Relaxed structures: Ca2MnSnSe4

One point defect at a time was put into Ca2MnSnSe4: Ca vacancy (site 2 of 2); Mn vacancy; Sn-on-Se antisite (next to 3 Ca, 1 Mn and 2 Sn). The perfect cell has 32 atoms. Its lattice was held, and the atoms relaxed.

Ca2MnSnSe4 (P2/m), spin-polarized, relaxed in r2SCAN:
{"group": "P2/m", "cell": {"a": 7.155, "b": 4.141, "c": 7.215, "beta": 109.42}, "sites": [["Ca", "1a", 0, 0, 0], ["Ca", "1f", 0, 0.5, 0.5], ["Mn", "1e", 0.5, 0.5, 0], ["Se", "2m", 0.2633, 0, 0.7669], ["Se", "2n", 0.253, 0.5, 0.2373], ["Sn", "1g", 0.5, 0, 0.5]]}

Ca2MnSnSe4 (P2/m), spin-polarized, relaxed in PBEsol:
{"group": "P2/m", "cell": {"a": 7.048, "b": 4.089, "c": 7.133, "beta": 109.41}, "sites": [["Ca", "1a", 0, 0, 0], ["Ca", "1f", 0, 0.5, 0.5], ["Mn", "1e", 0.5, 0.5, 0], ["Se", "2m", 0.2665, 0, 0.7695], ["Se", "2n", 0.2553, 0.5, 0.2357], ["Sn", "1g", 0.5, 0, 0.5]]}

Ca2MnSnSe4 (P2/m), spin-polarized, relaxed in r2SCAN+rVV10:
{"group": "P2/m", "cell": {"a": 7.121, "b": 4.12, "c": 7.182, "beta": 109.41}, "sites": [["Ca", "1a", 0, 0, 0], ["Ca", "1f", 0, 0.5, 0.5], ["Mn", "1e", 0.5, 0.5, 0], ["Se", "2m", 0.2635, 0, 0.7671], ["Se", "2n", 0.2531, 0.5, 0.2372], ["Sn", "1g", 0.5, 0, 0.5]]}

A neutral Ca vacancy (site 2 of 2) in Ca2MnSnSe4 (P2/m), 32-atom cell, spin-polarized, relaxed in r2SCAN:
{"group": "C2/m", "cell": {"a": 14.309, "b": 16.563, "c": 8.301, "beta": 124.95}, "sites": [["Ca", "2c", 0, 0, 0.5], ["Ca", "4h", 0, 0.2544, 0.5], ["Ca", "8j", 0.2474, 0.3766, 0.9949], ["Mn", "2a", 0, 0, 0], ["Mn", "2b", 0, 0.5, 0], ["Mn", "4g", 0, 0.2549, 0], ["Se", "4i", 0.2239, 0, 0.2257], ["Se", "4i", 0.2428, 0.5, 0.2425], ["Se", "8j", 0.0006, 0.1271, 0.2405], ["Se", "8j", 0.0023, 0.3711, 0.2254], ["Se", "8j", 0.2448, 0.2495, 0.2434], ["Sn", "8j", 0.2468, 0.3761, 0.5025]]}

A neutral Ca vacancy (site 2 of 2) in Ca2MnSnSe4 (P2/m), 32-atom cell, spin-polarized, relaxed in PBEsol:
{"group": "C2/m", "cell": {"a": 14.096, "b": 16.357, "c": 8.195, "beta": 124.81}, "sites": [["Ca", "2c", 0, 0, 0.5], ["Ca", "4h", 0, 0.2544, 0.5], ["Ca", "8j", 0.249, 0.3755, 0.9957], ["Mn", "2a", 0, 0, 0], ["Mn", "2b", 0, 0.5, 0], ["Mn", "4g", 0, 0.2517, 0], ["Se", "4i", 0.2142, 0, 0.2106], ["Se", "4i", 0.2428, 0.5, 0.2381], ["Se", "8j", 0.0001, 0.1273, 0.2291], ["Se", "8j", 0.0011, 0.368, 0.7871], ["Se", "8j", 0.2452, 0.2509, 0.2438], ["Sn", "8j", 0.2462, 0.3758, 0.4991]]}

A neutral Ca vacancy (site 2 of 2) in Ca2MnSnSe4 (P2/m), 32-atom cell, spin-polarized, relaxed in r2SCAN+rVV10:
{"group": "C2/m", "cell": {"a": 14.241, "b": 16.481, "c": 8.264, "beta": 124.95}, "sites": [["Ca", "2c", 0, 0, 0.5], ["Ca", "4h", 0, 0.2544, 0.5], ["Ca", "8j", 0.2473, 0.3764, 0.9947], ["Mn", "2a", 0, 0, 0], ["Mn", "2b", 0, 0.5, 0], ["Mn", "4g", 0, 0.2546, 0], ["Se", "4i", 0.2251, 0, 0.2262], ["Se", "4i", 0.2426, 0.5, 0.2418], ["Se", "8j", 0.0006, 0.127, 0.2398], ["Se", "8j", 0.0022, 0.3717, 0.2265], ["Se", "8j", 0.2442, 0.2497, 0.243], ["Sn", "8j", 0.2464, 0.3763, 0.5022]]}

A neutral Mn vacancy in Ca2MnSnSe4 (P2/m), 32-atom cell, spin-polarized, relaxed in r2SCAN:
{"group": "C2/m", "cell": {"a": 14.309, "b": 16.563, "c": 8.301, "beta": 124.95}, "sites": [["Ca", "2c", 0, 0, 0.5], ["Ca", "2d", 0, 0.5, 0.5], ["Ca", "4h", 0, 0.2567, 0.5], ["Ca", "8j", 0.246, 0.1242, 0.9969], ["Mn", "2b", 0, 0.5, 0], ["Mn", "4g", 0, 0.2479, 0], ["Se", "4i", 0.2458, 0.5, 0.245], ["Se", "4i", 0.2465, 0.5, 0.7465], ["Se", "8j", 0.0005, 0.3774, 0.7711], ["Se", "8j", 0.0031, 0.1349, 0.2519], ["Se", "8j", 0.2394, 0.2489, 0.239], ["Sn", "8j", 0.2417, 0.1231, 0.4842]]}

A neutral Mn vacancy in Ca2MnSnSe4 (P2/m), 32-atom cell, spin-polarized, relaxed in PBEsol:
{"group": "C2/m", "cell": {"a": 14.096, "b": 16.357, "c": 8.195, "beta": 124.81}, "sites": [["Ca", "2c", 0, 0, 0.5], ["Ca", "2d", 0, 0.5, 0.5], ["Ca", "4h", 0, 0.257, 0.5], ["Ca", "8j", 0.2464, 0.1242, 0.9978], ["Mn", "2b", 0, 0.5, 0], ["Mn", "4g", 0, 0.246, 0], ["Se", "4i", 0.2431, 0.5, 0.2421], ["Se", "4i", 0.2468, 0.5, 0.7472], ["Se", "8j", 0.0003, 0.3776, 0.2255], ["Se", "8j", 0.0023, 0.1357, 0.2488], ["Se", "8j", 0.2369, 0.2494, 0.2356], ["Sn", "8j", 0.2444, 0.1236, 0.4889]]}

A neutral Mn vacancy in Ca2MnSnSe4 (P2/m), 32-atom cell, spin-polarized, relaxed in r2SCAN+rVV10:
{"group": "C2/m", "cell": {"a": 14.241, "b": 16.481, "c": 8.264, "beta": 124.95}, "sites": [["Ca", "2c", 0, 0, 0.5], ["Ca", "2d", 0, 0.5, 0.5], ["Ca", "4h", 0, 0.2563, 0.5], ["Ca", "8j", 0.2461, 0.1241, 0.9972], ["Mn", "2b", 0, 0.5, 0], ["Mn", "4g", 0, 0.2474, 0], ["Se", "4i", 0.2449, 0.5, 0.2445], ["Se", "4i", 0.2475, 0.5, 0.7472], ["Se", "8j", 0.0004, 0.3772, 0.7708], ["Se", "8j", 0.0029, 0.1341, 0.2507], ["Se", "8j", 0.2395, 0.2491, 0.2386], ["Sn", "8j", 0.2423, 0.1233, 0.4852]]}

A neutral Sn-on-Se antisite (next to 3 Ca, 1 Mn and 2 Sn) in Ca2MnSnSe4 (P2/m), 32-atom cell, spin-polarized, relaxed in r2SCAN:
32
Lattice="4.751 0 6.8074 -7.1546 8.2816 -0.0044 -7.1546 -8.2816 -0.0044" pbc="T T T"
Mn -3.574 -2.114 0.03
Mn -10.729 -2.027 0.025
Ca -7.144 -0.012 0.015
Mn -3.569 2.07 0.033
Ca -7.144 4.153 0.015
Sn -5.736 -6.211 1.616
Se -2.384 -4.058 1.627
Se -5.891 -2.116 1.629
Se -9.539 -0.083 1.623
Se -2.471 0.005 1.585
Se -5.926 2.07 1.606
Se -2.471 4.135 1.585
Se -5.891 6.257 1.629
Sn -4.826 -4.166 3.399
Ca -8.348 -2.104 3.396
Ca -1.193 -2.037 3.401
Sn -4.819 -0.008 3.386
Sn 2.329 0.025 3.403
Ca -8.376 2.07 3.386
Ca -1.252 2.07 3.431
Sn -4.819 4.149 3.386
Se -3.645 -6.211 5.194
Se 0.019 -4.108 5.187
Se -3.662 -2.038 5.16
Se -7.136 -0.033 5.182
Se 0.07 -0.011 5.243
Se -3.651 2.07 5.21
Se 0.07 4.152 5.243
Se -3.662 6.178 5.16
Ca -2.48 -4.083 6.746
Mn -5.889 2.07 6.705
Ca -2.48 8.224 6.746

A neutral Sn-on-Se antisite (next to 3 Ca, 1 Mn and 2 Sn) in Ca2MnSnSe4 (P2/m), 32-atom cell, spin-polarized, relaxed in PBEsol:
32
Lattice="4.6773 0 6.7286 -7.0482 8.1783 -0.001 -7.0482 -8.1783 -0.001" pbc="T T T"
Ca -7.037 0.018 0.018
Mn -10.418 2.045 0.026
Mn -3.485 2.045 0.023
Ca -7.037 4.072 0.018
Sn -5.607 -6.134 1.504
Se -9.48 0.022 1.543
Se -9.48 4.067 1.543
Se -5.809 -2.058 1.601
Se -2.427 0.005 1.57
Se -5.806 2.045 1.588
Se -2.427 4.084 1.57
Se -5.809 6.147 1.601
Sn -4.769 -4.107 3.361
Ca -8.25 -2.051 3.358
Ca -1.201 -2.038 3.359
Sn -4.743 -0.007 3.353
Sn 2.279 0.018 3.362
Ca -8.245 2.045 3.392
Ca -1.206 2.045 3.408
Sn -4.743 4.097 3.353
Se -3.597 2.045 5.135
Se -3.638 -6.134 5.161
Se -6.958 -4.065 5.188
Se 0.043 -4.073 5.169
Se -3.644 -1.969 5.158
Se -7.005 -0.016 5.168
Se 0.09 -0.025 5.189
Se -3.644 6.058 5.158
Ca -2.443 -4.009 6.658
Mn 1.164 -2.082 6.717
Mn -5.885 -2.007 6.716
Ca -2.443 8.098 6.658

A neutral Sn-on-Se antisite (next to 3 Ca, 1 Mn and 2 Sn) in Ca2MnSnSe4 (P2/m), 32-atom cell, spin-polarized, relaxed in r2SCAN+rVV10:
32
Lattice="4.7293 0 6.777 -7.1206 8.2404 -0.0053 -7.1206 -8.2404 -0.0053" pbc="T T T"
Mn -3.558 -2.097 0.025
Mn -10.679 -2.023 0.02
Ca -7.11 -0.013 0.013
Mn -3.554 2.06 0.029
Ca -7.11 4.134 0.013
Sn -5.718 -6.18 1.608
Se -2.376 -4.041 1.62
Se -5.864 -2.104 1.621
Se -9.497 -0.079 1.615
Se -2.461 0.004 1.577
Se -5.898 2.06 1.597
Se -2.461 4.116 1.577
Se -5.864 6.224 1.621
Sn -4.796 -4.146 3.377
Ca -8.306 -2.095 3.382
Ca -1.186 -2.025 3.387
Sn -4.795 -0.006 3.37
Sn 2.325 0.026 3.383
Ca -8.334 2.06 3.372
Ca -1.245 2.06 3.417
Sn -4.795 4.127 3.37
Se -3.645 -2.029 5.136
Se -3.645 6.149 5.136
Se -3.628 -6.18 5.167
Se 0.021 -4.089 5.167
Se -7.1 -0.031 5.162
Se 0.071 -0.011 5.222
Se -3.632 2.06 5.186
Se 0.071 4.131 5.222
Ca -2.466 -4.065 6.718
Mn -5.86 2.06 6.677
Ca -2.466 8.186 6.718
